Relaxed structures: Rb2O

Films of Rb2O with (110) faces were cut to different thicknesses. Each has the bulk's composition, and bare surfaces. The in-plane lattice was held at the bulk's, and all atoms relaxed.

Rb2O (Fm-3m), relaxed in r2SCAN+SOC (our DFT code):
{"group": "Fm-3m", "cell": {"a": 6.749}, "sites": [["O", "4a", 0, 0, 0], ["Rb", "8c", 0.25, 0.25, 0.25]]}

Rb2O (Fm-3m), relaxed in LDA (SIESTA):
{"group": "Fm-3m", "cell": {"a": 6.535}, "sites": [["O", "4a", 0, 0, 0], ["Rb", "8c", 0.25, 0.25, 0.25]]}

The (110) surface of Rb2O (Fm-3m), 4.7 Å film, relaxed in HSE06 (our DFT code):
6
Lattice="4.7898 0 0 0 6.7737 0 0 0 15.3692" pbc="T T F"
Rb 0 1.796 6.413
Rb 0 4.977 6.413
O 2.395 3.387 7
O 0 0 8.37
Rb 2.395 1.59 8.957
Rb 2.395 5.183 8.957

The (110) surface of Rb2O (Fm-3m), 4.7 Å film, relaxed in PBEsol (our DFT code):
6
Lattice="4.7301 0 0 0 6.6894 0 0 0 15.3692" pbc="T T F"
Rb 0 1.772 6.409
Rb 0 4.918 6.409
O 2.365 3.345 7.005
O 0 0 8.364
Rb 2.365 1.573 8.96
Rb 2.365 5.116 8.96

The (110) surface of Rb2O (Fm-3m), 4.7 Å film, relaxed in r2SCAN (our DFT code):
6
Lattice="4.772 0 0 0 6.7486 0 0 0 15.3692" pbc="T T F"
Rb 0 1.785 6.401
Rb 0 4.963 6.401
O 2.386 3.374 6.979
O 0 0 8.39
Rb 2.386 1.589 8.968
Rb 2.386 5.16 8.968

The (110) surface of Rb2O (Fm-3m), 4.7 Å film, relaxed in r2SCAN+SOC (our DFT code):
6
Lattice="4.7719 0 0 0 6.7485 0 0 0 15.3692" pbc="T T F"
Rb 0 1.785 6.402
Rb 0 4.963 6.402
O 2.386 3.374 6.979
O 0 0 8.39
Rb 2.386 1.589 8.968
Rb 2.386 5.16 8.968

The (110) surface of Rb2O (Fm-3m), 4.7 Å film, relaxed in LDA (SIESTA):
6
Lattice="4.6215 0 0 0 6.5357 0 0 0 15.3692" pbc="T T F"
Rb 0 1.727 6.415
Rb 0 4.809 6.415
O 2.311 3.268 7.011
O 0 0 8.358
Rb 2.311 1.541 8.954
Rb 2.311 4.995 8.954

The (110) surface of Rb2O (Fm-3m), 14.2 Å film, relaxed in HSE06 (our DFT code):
18
Lattice="4.7898 0 0 0 6.7737 0 0 0 24.8462" pbc="T T F"
Rb 0 1.776 6.368
Rb 0 4.997 6.368
O 2.395 3.387 6.73
O 0 0 8.599
Rb 2.395 1.669 8.836
Rb 2.395 5.105 8.836
Rb 0 1.703 11.21
Rb 0 5.07 11.21
O 2.395 3.387 11.345
O 0 0 13.501
Rb 2.395 1.683 13.636
Rb 2.395 5.09 13.636
Rb 0 1.718 16.01
Rb 0 5.056 16.01
O 2.395 3.387 16.248
O 0 0 18.116
Rb 2.395 1.61 18.479
Rb 2.395 5.163 18.479

The (110) surface of Rb2O (Fm-3m), 14.2 Å film, relaxed in PBEsol (our DFT code):
18
Lattice="4.7301 0 0 0 6.6894 0 0 0 24.8462" pbc="T T F"
Rb 0 1.75 6.432
Rb 0 4.939 6.432
O 2.365 3.345 6.802
O 0 0 8.653
Rb 2.365 1.646 8.888
Rb 2.365 5.043 8.888
Rb 0 1.681 11.222
Rb 0 5.008 11.222
O 2.365 3.345 11.354
O 0 0 13.493
Rb 2.365 1.663 13.624
Rb 2.365 5.026 13.624
Rb 0 1.698 15.958
Rb 0 4.991 15.958
O 2.365 3.345 16.193
O 0 0 18.044
Rb 2.365 1.595 18.414
Rb 2.365 5.095 18.414

The (110) surface of Rb2O (Fm-3m), 14.2 Å film, relaxed in r2SCAN (our DFT code):
18
Lattice="4.772 0 0 0 6.7486 0 0 0 24.8462" pbc="T T F"
Rb 0 1.765 6.389
Rb 0 4.984 6.389
O 2.386 3.374 6.746
O 0 0 8.641
Rb 2.386 1.663 8.863
Rb 2.386 5.086 8.863
Rb 0 1.695 11.211
Rb 0 5.054 11.211
O 2.386 3.374 11.335
O 0 0 13.511
Rb 2.386 1.68 13.635
Rb 2.386 5.069 13.635
Rb 0 1.711 15.983
Rb 0 5.037 15.983
O 2.386 3.374 16.205
O 0 0 18.1
Rb 2.386 1.61 18.458
Rb 2.386 5.139 18.458

The (110) surface of Rb2O (Fm-3m), 14.2 Å film, relaxed in r2SCAN+SOC (our DFT code):
18
Lattice="4.7719 0 0 0 6.7485 0 0 0 24.8462" pbc="T T F"
Rb 0 1.765 6.388
Rb 0 4.984 6.388
O 2.386 3.374 6.747
O 0 0 8.641
Rb 2.386 1.663 8.863
Rb 2.386 5.085 8.863
Rb 0 1.694 11.211
Rb 0 5.054 11.211
O 2.386 3.374 11.336
O 0 0 13.511
Rb 2.386 1.68 13.635
Rb 2.386 5.069 13.635
Rb 0 1.711 15.983
Rb 0 5.037 15.983
O 2.386 3.374 16.206
O 0 0 18.1
Rb 2.386 1.61 18.458
Rb 2.386 5.139 18.458

The (110) surface of Rb2O (Fm-3m), 14.2 Å film, relaxed in LDA (SIESTA):
18
Lattice="4.6215 0 0 0 6.5357 0 0 0 24.8462" pbc="T T F"
Rb 0 1.703 6.57
Rb 0 4.833 6.57
O 2.311 3.268 6.921
O 0 0 8.765
Rb 2.311 1.609 8.989
Rb 2.311 4.927 8.989
Rb 0 1.639 11.245
Rb 0 4.897 11.245
O 2.311 3.268 11.361
O 0 0 13.485
Rb 2.311 1.629 13.601
Rb 2.311 4.907 13.601
Rb 0 1.659 15.858
Rb 0 4.877 15.858
O 2.311 3.268 16.081
O 0 0 17.925
Rb 2.311 1.565 18.276
Rb 2.311 4.971 18.276

The (110) surface of Rb2O (Fm-3m), 19.0 Å film, relaxed in HSE06 (our DFT code):
24
Lattice="4.7898 0 0 0 6.7737 0 0 0 29.5847" pbc="T T F"
Rb 0 1.777 6.348
Rb 0 4.997 6.348
O 2.395 3.387 6.702
O 0 0 8.594
Rb 2.395 1.671 8.813
Rb 2.395 5.103 8.813
Rb 0 1.701 11.189
Rb 0 5.072 11.189
O 2.395 3.387 11.287
O 0 0 13.534
Rb 2.395 1.692 13.602
Rb 2.395 5.082 13.602
Rb 0 1.695 15.983
Rb 0 5.079 15.983
O 2.395 3.387 16.051
O 0 0 18.297
Rb 2.395 1.685 18.396
Rb 2.395 5.088 18.396
Rb 0 1.716 20.772
Rb 0 5.058 20.772
O 2.395 3.387 20.991
O 0 0 22.883
Rb 2.395 1.61 23.236
Rb 2.395 5.163 23.236

The (110) surface of Rb2O (Fm-3m), 19.0 Å film, relaxed in PBEsol (our DFT code):
24
Lattice="4.7301 0 0 0 6.6894 0 0 0 29.5847" pbc="T T F"
Rb 0 1.75 6.439
Rb 0 4.94 6.439
O 2.365 3.345 6.8
O 0 0 8.673
Rb 2.365 1.648 8.892
Rb 2.365 5.042 8.892
Rb 0 1.679 11.23
Rb 0 5.01 11.23
O 2.365 3.345 11.325
O 0 0 13.553
Rb 2.365 1.67 13.617
Rb 2.365 5.019 13.617
Rb 0 1.674 15.967
O 2.365 3.345 16.032
Rb 0 5.015 15.967
O 0 0 18.259
Rb 2.365 1.666 18.355
Rb 2.365 5.024 18.355
Rb 0 1.697 20.693
Rb 0 4.992 20.693
O 2.365 3.345 20.912
O 0 0 22.785
Rb 2.365 1.595 23.145
Rb 2.365 5.094 23.145

The (110) surface of Rb2O (Fm-3m), 19.0 Å film, relaxed in r2SCAN (our DFT code):
24
Lattice="4.772 0 0 0 6.7486 0 0 0 29.5847" pbc="T T F"
Rb 0 1.765 6.374
Rb 0 4.984 6.374
O 2.386 3.374 6.724
O 0 0 8.637
Rb 2.386 1.664 8.845
Rb 2.386 5.085 8.845
Rb 0 1.693 11.199
Rb 0 5.056 11.199
O 2.386 3.374 11.289
O 0 0 13.547
Rb 2.386 1.685 13.608
Rb 2.386 5.063 13.608
Rb 0 1.689 15.977
O 2.386 3.374 16.038
Rb 0 5.06 15.977
O 0 0 18.296
Rb 2.386 1.682 18.386
Rb 2.386 5.067 18.386
Rb 0 1.71 20.74
Rb 0 5.038 20.74
O 2.386 3.374 20.947
O 0 0 22.86
Rb 2.386 1.61 23.21
Rb 2.386 5.139 23.21

The (110) surface of Rb2O (Fm-3m), 19.0 Å film, relaxed in r2SCAN+SOC (our DFT code):
24
Lattice="4.7719 0 0 0 6.7485 0 0 0 29.5847" pbc="T T F"
Rb 0 1.764 6.372
Rb 0 4.984 6.372
O 2.386 3.374 6.722
O 0 0 8.637
Rb 2.386 1.664 8.844
Rb 2.386 5.085 8.844
Rb 0 1.693 11.198
Rb 0 5.056 11.198
O 2.386 3.374 11.288
O 0 0 13.546
Rb 2.386 1.686 13.607
Rb 2.386 5.063 13.607
Rb 0 1.689 15.977
O 2.386 3.374 16.038
Rb 0 5.06 15.977
O 0 0 18.296
Rb 2.386 1.682 18.387
Rb 2.386 5.067 18.387
Rb 0 1.71 20.741
Rb 0 5.038 20.741
O 2.386 3.374 20.948
O 0 0 22.862
Rb 2.386 1.61 23.212
Rb 2.386 5.139 23.212

The (110) surface of Rb2O (Fm-3m), 19.0 Å film, relaxed in LDA (SIESTA):
24
Lattice="4.6215 0 0 0 6.5357 0 0 0 29.5847" pbc="T T F"
Rb 0 1.702 6.637
Rb 0 4.834 6.637
O 2.311 3.268 6.981
O 0 0 8.839
Rb 2.311 1.609 9.05
Rb 2.311 4.926 9.05
Rb 0 1.636 11.312
Rb 0 4.9 11.312
O 2.311 3.268 11.397
O 0 0 13.593
Rb 2.311 1.632 13.648
Rb 2.311 4.904 13.648
Rb 0 1.636 15.936
Rb 0 4.9 15.936
O 2.311 3.268 15.992
O 0 0 18.188
Rb 2.311 1.632 18.272
Rb 2.311 4.903 18.272
Rb 0 1.658 20.534
Rb 0 4.877 20.534
O 2.311 3.268 20.746
O 0 0 22.604
Rb 2.311 1.566 22.947
Rb 2.311 4.97 22.947
